Ba4Mg3Cd (Im-3m)

This crystal was derived from BaMg (Pmma) by replacing 25% of the Mg by Cd in an ordered pattern.

The geometry is from PBEsol (420 eV cutoff) under symmetry constraints. Values from the hybrid HSE06, the machine-learned potential PET-OMat-S and r2SCAN follow a separate relaxation.

Computing times, on virtual CPUs of a shared Intel Xeon server
Method | k-points | One run
PBEsol | 6×6×6 | 32 s on 1 CPU
r2SCAN | 6×6×6 | 47 s on 1 CPU
HSE06 | 5×5×5 | 57 s on 6 CPUs
PET-OMat-S | n/a | under 1 s on 1 CPU
One run is the wall time to compute the 8-atom cell from scratch, at fixed geometry with those k-points, plus any analysis of its bands, orbitals and charges, which differs between methods.

HSE06 tends to make a metal's bands too wide and its moments too large, so a GGA is often nearer to measurement. The density of states is a broadened average over interpolated bands, and can be 20% or more from the value at the Fermi level itself.

{"space_group": "Im-3m (No. 229)", "abc_angstrom": [8.488, 8.488, 8.488], "angles": [90, 90, 90], "sites": [["Cd", "2a", 0, 0, 0], ["Mg", "6b", 0, 0, 0.5], ["Ba", "8c", 0.25, 0.25, 0.25]]}

Property | PBEsol | HSE06 | PET-OMat-S | r2SCAN
Formation energy (eV/atom) | −0.122 | −0.127 | −0.112 | −0.119
Volume per atom (Å³) | 38.22 | 41.52 | 41.19 | 40.90
Bulk modulus (GPa) | 19 | 16 | 15 | 18
Density of states within 0.4 eV of E_F (states/eV per atom) | 0.93 | 0.83 | n/a | 0.91
Shear modulus (GPa) | 11 | 13 | 10 | 11
Debye temperature from elasticity (K) | 164 | 177 | 160 | 166

It has no band gap in PBEsol. It has none in HSE06 either.

At 0 K, PBEsol finds no imaginary vibration at the zone centre. Its PBEsol energy of mixing from BaMg and BaCd in the Pmma structure is +5 meV/atom.